Crystal record: Na3BiO4 (P-43n)

Na3BiO4 was modelled from Ag3AsO4 (P-43n) by replacing Ag by Na, then replacing As by Bi.

We optimised the atoms and lattice with plane-wave PBEsol in VASP, keeping the symmetry. We then ran the hybrid PBE0@PBE (GPAW) and mBJ (VASP) on the result. For comparison we relaxed it with the machine-learned potential MACE-MPA-0.

Computing times, on virtual CPUs of a shared server
Method | k-points | One run
PBEsol (VASP) | 4×4×4 | not given
mBJ (VASP) | 4×4×4 | not given
PBE0@PBE (GPAW) | 2×2×2 | 58 s on 4 CPUs
MACE-MPA-0 | n/a | under 1 s on 1 CPU
One run is the wall time to compute the 16-atom cell from scratch, at fixed geometry with those k-points, plus any analysis of its bands, orbitals and charges, which differs between methods.

Spin-orbit coupling is left out of the properties listed below, though the crystal holds Bi.

data_Na3BiO4
_symmetry_space_group_name_H-M 'P-43n'
_symmetry_Int_Tables_number 218
_cell_length_a 6.308
_cell_length_b 6.308
_cell_length_c 6.308
_cell_angle_alpha 90
_cell_angle_beta 90
_cell_angle_gamma 90
loop_
_atom_site_label
_atom_site_fract_x
_atom_site_fract_y
_atom_site_fract_z
O1 0.3155 0.3155 0.3155
Bi1 0 0 0
Na1 0 0.5 0.25

Na has 4 O at 2.34 Å; Bi has 4 O at 2.02 Å.

Property | Method and value
Band gap (eV) | PBEsol gives 1.33, PBE0@PBE gives 3.66, mBJ gives 3.37
Formation energy (eV/atom) | PBEsol gives −1.287, MACE-MPA-0 gives −1.375
Volume per atom (Å³) | PBEsol gives 15.69, MACE-MPA-0 gives 16.44
Bulk modulus (GPa) | PBEsol gives 41, MACE-MPA-0 gives 38
Harmonic-mean electron mass (m_e) | PBEsol gives 0.416, mBJ gives 1.047
Harmonic-mean hole mass (m_e) | PBEsol gives 3.04, mBJ gives 2.51
Mean electronic permittivity | PBEsol gives 3.64
Shear modulus (GPa) | PBEsol gives 11, MACE-MPA-0 gives 9

In PBEsol the gap is direct; the valence edge is mainly O p.

A sample of this composition has been made, with a cell that fits P2/c (Schwedes et al., 1972).

At 0 K, PBEsol finds no imaginary vibration at the zone centre.